Relaxed structures: YTi6Sn4

Films of YTi6Sn4 with (10-11) faces were cut to different thicknesses. Each has the bulk's composition, and bare surfaces. Indices refer to the conventional cell of the ordered crystal (R-3m). The in-plane lattice was held at the bulk's, and all atoms relaxed.

YTi6Sn4 (R-3m), relaxed in PBEsol:
{"group": "R-3m", "cell": {"a": 5.698, "c": 22.667}, "sites": [["Sn", "6c", 0, 0, 0.1268], ["Sn", "6c", 0, 0, 0.3322], ["Ti", "18h", 0.0079, 0.5039, 0.1062], ["Y", "3a", 0, 0, 0]]}

The (10-11) surface of YTi6Sn4 (R-3m), 4.8 Å film, relaxed in r2SCAN:
11
Lattice="5.7658 0 0 -2.8829 7.7854 0 0 0 16.8354" pbc="T T F"
Ti 1.671 1.653 7.02
Ti 4.094 1.653 7.02
Sn 2.883 7.027 6.971
Sn 0 3.856 7.245
Ti 2.883 4.216 7.711
Y 0 6.729 8.418
Ti 0 1.456 9.124
Sn 2.883 1.816 9.59
Ti -1.211 4.019 9.815
Ti 1.211 4.019 9.815
Sn 2.883 6.43 9.864

The (10-11) surface of YTi6Sn4 (R-3m), 4.8 Å film, relaxed in PBEsol:
11
Lattice="5.6983 0 0 -2.8491 7.7325 0 0 0 16.8354" pbc="T T F"
Ti 1.65 1.639 7.046
Ti 4.048 1.639 7.046
Sn 2.849 6.973 6.975
Sn 0 3.848 7.234
Ti 2.849 4.183 7.74
Y 0 6.683 8.418
Ti 0 1.451 9.095
Sn 2.849 1.786 9.601
Ti -1.199 3.995 9.789
Ti 1.199 3.995 9.789
Sn 2.849 6.393 9.86

The (10-11) surface of YTi6Sn4 (R-3m), 9.6 Å film, relaxed in r2SCAN:
22
Lattice="5.7658 0 0 -2.8829 7.7854 0 0 0 21.6567" pbc="T T F"
Ti 1.51 1.747 6.812
Ti 4.255 1.747 6.812
Sn 2.883 7.12 6.865
Sn 0 3.932 7.567
Ti 2.883 4.336 7.778
Y 0 6.764 8.386
Ti 0 1.425 9.154
Sn 2.883 1.762 9.241
Sn 2.883 6.408 9.957
Ti -1.378 3.956 10.14
Ti 1.378 3.956 10.14
Ti 1.378 0.66 11.516
Ti 4.387 0.66 11.516
Sn 0 5.993 11.7
Sn 2.883 2.854 12.416
Ti 0 3.191 12.503
Y 2.883 5.638 13.271
Ti 2.883 0.279 13.879
Sn 0 0.684 14.09
Ti 1.51 2.869 14.845
Ti 4.255 2.869 14.845
Sn 0 5.281 14.791

The (10-11) surface of YTi6Sn4 (R-3m), 9.6 Å film, relaxed in PBEsol:
22
Lattice="5.6983 0 0 -2.8491 7.7325 0 0 0 21.6567" pbc="T T F"
Ti 1.491 1.697 6.859
Ti 4.207 1.697 6.859
Sn 2.849 7.028 6.909
Sn 0 3.902 7.562
Ti 2.849 4.29 7.84
Y 0 6.697 8.416
Ti 0 1.392 9.138
Sn 2.849 1.726 9.265
Sn 2.849 6.347 9.977
Ti -1.346 3.911 10.152
Ti 1.346 3.911 10.152
Ti 1.346 0.673 11.505
Ti 4.353 0.673 11.505
Sn 0 5.97 11.68
Sn 2.849 2.858 12.392
Ti 0 3.192 12.518
Y 2.849 5.62 13.241
Ti 2.849 0.294 13.816
Sn 0 0.682 14.095
Sn 0 5.289 14.748
Ti 1.491 2.887 14.798
Ti 4.207 2.887 14.798

The (10-11) surface of YTi6Sn4 (R-3m), 14.5 Å film, relaxed in r2SCAN:
33
Lattice="5.7658 0 0 -2.8829 7.7854 0 0 0 26.4781" pbc="T T F"
Ti 1.494 1.805 6.796
Ti 4.272 1.805 6.796
Sn 2.883 7.171 6.85
Sn 0 3.999 7.604
Ti 2.883 4.394 7.782
Y 0 6.828 8.4
Ti 0 1.481 9.113
Sn 2.883 1.833 9.214
Sn 2.883 6.461 9.957
Ti -1.406 3.997 10.212
Ti 1.406 3.997 10.212
Ti 1.386 0.751 11.453
Ti 4.38 0.751 11.453
Sn 0 6.07 11.689
Sn 2.883 2.868 12.526
Ti 0 3.287 12.571
Y 2.883 5.672 13.239
Ti 2.883 0.272 13.907
Sn 0 0.691 13.953
Sn 0 5.274 14.789
Ti 1.497 2.808 15.025
Ti 4.269 2.808 15.025
Ti -1.406 7.347 16.266
Ti 1.406 7.347 16.266
Sn 2.883 4.884 16.521
Sn 0 1.726 17.264
Ti 2.883 2.078 17.365
Y 0 4.517 18.078
Ti 2.883 6.951 18.696
Sn 0 7.346 18.874
Sn 2.883 4.174 19.628
Ti 1.389 1.754 19.682
Ti 4.377 1.754 19.682

The (10-11) surface of YTi6Sn4 (R-3m), 14.5 Å film, relaxed in PBEsol:
33
Lattice="5.6983 0 0 -2.8491 7.7325 0 0 0 26.4781" pbc="T T F"
Ti 1.469 1.737 6.856
Ti 4.23 1.737 6.856
Sn 2.849 7.06 6.92
Sn 0 3.95 7.617
Ti 2.849 4.327 7.868
Y 0 6.738 8.459
Ti 0 1.437 9.125
Sn 2.849 1.781 9.25
Sn 2.849 6.383 10
Ti -1.373 3.935 10.243
Ti 1.373 3.935 10.243
Ti 1.358 0.742 11.461
Ti 4.34 0.742 11.461
Sn 0 6.024 11.693
Sn 2.849 2.85 12.528
Ti 0 3.272 12.596
Y 2.849 5.634 13.239
Ti 2.849 0.263 13.882
Sn 0 0.685 13.95
Sn 0 5.243 14.785
Ti 1.491 2.793 15.017
Ti 4.207 2.793 15.017
Ti -1.373 7.332 16.235
Ti 1.373 7.332 16.235
Sn 2.849 4.884 16.478
Sn 0 1.754 17.229
Ti 2.849 2.098 17.353
Y 0 4.529 18.019
Ti 2.849 6.94 18.61
Sn 0 7.318 18.861
Ti 1.381 1.798 19.622
Ti 4.318 1.798 19.622
Sn 2.849 4.208 19.559
